Relaxed structures: NbMo2ReS8

Biaxial strain was applied to NbMo2ReS8 in the (010) plane. Positive strain is tensile. Indices refer to the conventional cell of the ordered crystal (Imm2). On the hexagonal axes of the simpler crystal in which Nb and Re aren't told apart, (010) is of the type {0001}. The atoms and the rest of the lattice relaxed, so that the only stress is the imposed one.

NbMo2ReS8 (Imm2), -1.5% biaxial strain in the (010) plane, relaxed in PBE+D3(BJ) (VASP):
{"group": "Imm2", "cell": {"a": 3.113, "b": 24.308, "c": 5.394}, "sites": [["Mo", "4d", 0, 0.2498, 0.6654], ["Nb", "2b", 0, 0.5, 0.3342], ["Re", "2a", 0, 0, 0.3371], ["S", "4d", 0, 0.0667, 0.6605], ["S", "4d", 0, 0.1852, 0.3314], ["S", "4d", 0, 0.315, 0.3327], ["S", "4d", 0, 0.435, 0.6743]]}

NbMo2ReS8 (Imm2), -0.75% biaxial strain in the (010) plane, relaxed in PBE+D3(BJ) (VASP):
{"group": "Imm2", "cell": {"a": 3.137, "b": 24.244, "c": 5.435}, "sites": [["Mo", "4d", 0, 0.2498, 0.3347], ["Nb", "2b", 0, 0.5, 0.6658], ["Re", "2a", 0, 0, 0.6628], ["S", "4d", 0, 0.0665, 0.3396], ["S", "4d", 0, 0.1854, 0.6686], ["S", "4d", 0, 0.3148, 0.6673], ["S", "4d", 0, 0.4352, 0.3255]]}

NbMo2ReS8 (Imm2), +0.75% biaxial strain in the (010) plane, relaxed in PBE+D3(BJ) (VASP):
{"group": "Imm2", "cell": {"a": 3.184, "b": 24.118, "c": 5.517}, "sites": [["Mo", "4d", 0, 0.2498, 0.3346], ["Nb", "2b", 0, 0.5, 0.6659], ["Re", "2a", 0, 0, 0.6628], ["S", "4d", 0, 0.0662, 0.3401], ["S", "4d", 0, 0.1857, 0.6685], ["S", "4d", 0, 0.3145, 0.6672], ["S", "4d", 0, 0.4356, 0.3252]]}

NbMo2ReS8 (Imm2), +1.5% biaxial strain in the (010) plane, relaxed in PBE+D3(BJ) (VASP):
{"group": "Imm2", "cell": {"a": 3.208, "b": 24.059, "c": 5.558}, "sites": [["Mo", "4d", 0, 0.2498, 0.6654], ["Nb", "2b", 0, 0.5, 0.3341], ["Re", "2a", 0, 0, 0.3372], ["S", "4d", 0, 0.066, 0.6597], ["S", "4d", 0, 0.1859, 0.3314], ["S", "4d", 0, 0.3143, 0.3328], ["S", "4d", 0, 0.4358, 0.675]]}

NbMo2ReS8 (Imm2), +1.5% biaxial strain in the (010) plane, other dimensions held, relaxed in PBE+D3(BJ) (VASP):
{"group": "Imm2", "cell": {"a": 3.208, "b": 24.181, "c": 5.558}, "sites": [["Mo", "4d", 0, 0.2498, 0.6655], ["Nb", "2b", 0, 0.5, 0.3341], ["Re", "2a", 0, 0, 0.3372], ["S", "4d", 0, 0.0657, 0.6596], ["S", "4d", 0, 0.1861, 0.3315], ["S", "4d", 0, 0.314, 0.3328], ["S", "4d", 0, 0.4361, 0.6749]]}
